Computed properties of ZrAuCu2 (Pmm2)

ZrAuCu2 was modelled from ZrAuAg2 (Pmm2) by replacing Ag by Cu.

The geometry is from r2SCAN (our DFT code, 500 eV cutoff) under symmetry constraints. Values from PBEsol (our DFT code) follow a separate relaxation.

Computing times, on virtual CPUs of a shared AMD EPYC server
Method | k-points | One run
r2SCAN (our DFT code) | 12×9×6 | 73 s on 1 CPU
PBEsol (our DFT code) | 12×9×6 | 53 s on 1 CPU
rMGGAC (VASP) | 12×9×6 | not given
MS2 (VASP) | 12×9×6 | not given
HSE06 (our DFT code) | 10×7×5 | 1.7 min on 2 CPUs
HSEsol+SOC (our DFT code) | 10×7×5 | 3.3 min on 8 CPUs
One run is the wall time to compute the 4-atom cell from scratch, at fixed geometry with those k-points, plus any analysis of its bands, orbitals and charges, which differs between methods.

The plasma energy is the unscreened one, from the bands' slopes on the Fermi surface, which was sampled on a fine grid of its own, and not on the k-mesh. It is not the plasmon's energy, which is shifted by transitions between bands. Among metals that have been measured, Drude fits to optical data mostly come within 10% of such values for simple and noble metals. They are up to about 40% lower for transition metals and their compounds, and lower still for strongly correlated ones. The mean over directions is a root mean square. Spin-orbit coupling can matter with Au: in tests on metals with 5d elements, it lowered the plasma energy by 5% typically and 17% at most. The resistivity is only the part that phonons cause in a perfect, ordered crystal, by the Boltzmann equation with harmonic phonons and no thermal expansion. In tests, half of 74 compounds measured 1.1 to 2 times r2SCAN's value, or 1.2 to 2.1 times PBEsol's, in part from their defects. A quarter measured more, carbides often several times as much, and a few about a third less than was computed. Spin-orbit coupling is left out, and can matter with Au: in tests with Ta, W, Re, Ir and Pt, leaving it out put the resistivity 4 to 36% low. The mean over directions is the inverse of the mean conductivity, and is near a polycrystal's value.

Property | Method and value
Formation energy (eV/atom) | r2SCAN gives −0.201, PBEsol gives −0.208
Volume per atom (Å³) | r2SCAN gives 15.67, PBEsol gives 15.31
Resistivity from phonons at 300 K (mean over directions), in μΩ cm | r2SCAN gives 20.6, PBEsol gives 19.8
Drude plasma energy (mean over directions), in eV | r2SCAN gives 5.18, PBEsol gives 5.06

It has no band gap in r2SCAN. It has none in HSE06 or HSEsol+SOC either.

At 0 K, r2SCAN finds no imaginary vibration in a supercell of 128 atoms, though the machine-learned potential PET-MAD-S 1.6 finds a vibration that is very soft or unstable.

The crystal is orthorhombic (Pmm2). Its primitive cell in fractional coordinates:
a, b, c = 2.942, 3.311, 6.435 Å; α, β, γ = 90°, 90°, 90°
Zr 0 0 0.9726
Cu 0 0 0.5159
Cu 0.5 0.5 0.6984
Au 0.5 0.5 0.2774